Relaxed structures: MnSn2

In MnSn2, every Sn atom was replaced by Al, Ge or Pb. Each began in the structure of MnSn2, and the atoms and the lattice relaxed within its symmetry.

MnSn2 (I4/mcm), spin-polarized, relaxed in PBEsol (VASP):
{"group": "I4/mcm", "cell": {"a": 6.496, "c": 5.32}, "sites": [["Mn", "4a", 0, 0, 0.25], ["Sn", "8h", 0.1643, 0.3357, 0]]}

MnSn2 (I4/mcm), spin-polarized, relaxed in LDA (our DFT code):
{"group": "I4/mcm", "cell": {"a": 6.41, "c": 5.272}, "sites": [["Mn", "4a", 0, 0, 0.25], ["Sn", "8h", 0.1645, 0.3355, 0]]}

MnAl2 (P4/mmm), spin-polarized, relaxed in LDA (our DFT code) (doubtful):
{"group": "P4/mmm", "cell": {"a": 4.175, "c": 2.568}, "sites": [["Al", "2f", 0, 0.5, 0], ["Mn", "1b", 0, 0, 0.5]]}

MnGe2 (I4/mcm), spin-polarized, relaxed in LDA (our DFT code) (doubtful):
{"group": "I4/mcm", "cell": {"a": 5.824, "c": 4.757}, "sites": [["Ge", "8h", 0.1558, 0.3442, 0], ["Mn", "4a", 0, 0, 0.25]]}

MnPb2 (I4/mcm), spin-polarized, not the ground state, relaxed in LDA (our DFT code) (doubtful: the result may have an error that comes from the set-up or the analysis):
{"group": "I4/mcm", "cell": {"a": 6.771, "c": 5.487}, "sites": [["Mn", "4a", 0, 0, 0.25], ["Pb", "8h", 0.1669, 0.3331, 0.5]]}

MnPb2 (I4/mcm), held on the lattice of MnSn2, spin-polarized, relaxed in PBEsol (VASP):
{"group": "I4/mcm", "cell": {"a": 6.496, "c": 5.32}, "sites": [["Mn", "4a", 0, 0, 0.25], ["Pb", "8h", 0.1644, 0.3356, 0]]}

MnPb2 (I4/mcm), held on the lattice of MnSn2, spin-polarized, relaxed in LDA (our DFT code):
{"group": "I4/mcm", "cell": {"a": 6.41, "c": 5.272}, "sites": [["Mn", "4a", 0, 0, 0.25], ["Pb", "8h", 0.1645, 0.3355, 0]]}
